Relaxed structures: Mg2Zn2S3Te

In Mg2Zn2S3Te, one Zn atom in 8 was replaced by Al or Ga. All runs used one cell of 32 atoms, in which the atoms and the lattice relaxed.

Al substituting for Zn in Mg2Zn2S3Te (Amm2), 1 in 8, relaxed in PBE (VASP):
32
Lattice="0 -8.1782 0.0065 8.21 -4.0937 5.772 -8.21 4.0845 5.7655" pbc="T T T"
Mg 0.007 -4.104 0.283
S -0.016 -6.191 1.511
S 0.061 -2.01 1.558
Zn 2.053 -6.016 2.703
Zn -2.072 -6.02 2.798
Zn -2.119 -2.181 2.811
Al 2.053 -2.159 2.759
S -2.069 -4.104 4.247
S 2.052 -4.026 4.171
Te 2.052 -8.175 4.27
Te -2.058 -0.003 4.277
Mg -4.128 -4.084 5.708
Mg -0.031 -4.076 5.732
Mg 4.136 -4.076 5.732
Mg -4.112 -0.02 6.049
Mg 4.129 -8.192 6.068
Mg -0.024 -0.013 6.061
S -4.166 -6.104 7.33
S 0.018 -6.086 7.251
S 4.087 -6.086 7.251
S -4.089 -2.106 7.276
S 0.009 -2.097 7.278
S 4.096 -2.097 7.278
Zn 2.053 -6.253 8.543
Zn -1.986 -6.275 8.583
Zn -2.033 -1.936 8.563
Zn 2.053 -1.938 8.569
S 2.053 -8.18 9.994
Te -2.047 -4.097 10.049
Te 2.053 -4.103 10.048
S -2.036 -0.02 10.012
Mg 0.023 -8.177 11.48

Ga substituting for Zn in Mg2Zn2S3Te (Amm2), 1 in 8, relaxed in PBE (VASP):
32
Lattice="0 -8.1979 0.0394 8.1688 -4.1268 5.813 -8.1688 4.0711 5.7736" pbc="T T T"
Mg -0.016 -4.078 0.3
S -0.001 -6.176 1.531
S -0.135 -1.95 1.453
Zn 2.042 -6.073 2.817
Zn -2.039 -6.04 2.847
Ga 2.042 -2.255 2.75
Zn -2.094 -2.161 2.822
S -2.017 -4.095 4.243
Te 2.042 -8.228 4.316
S 2.042 -4.235 4.346
Te -2.035 -0.002 4.288
Mg -4.053 -4.086 5.719
Mg -0.013 -4.171 5.799
Mg 4.098 -4.171 5.799
Mg 4.088 -8.254 6.118
Mg -0.004 -0.056 6.079
Mg -4.069 -0.007 6.074
S 0.028 -6.167 7.349
S 4.056 -6.167 7.349
S -3.949 -6.077 7.266
S -4.084 -2.104 7.304
S 0 -2.139 7.321
S 4.084 -2.139 7.321
Zn -1.99 -6.288 8.635
Zn -2.045 -1.969 8.621
Zn 2.042 -1.982 8.63
Zn 2.042 -6.307 8.656
S -2.067 -0.023 10.016
S 2.042 -8.239 10.081
Te -2.05 -4.129 10.101
Te 2.042 -4.133 10.123
Mg -0.032 -8.212 11.531
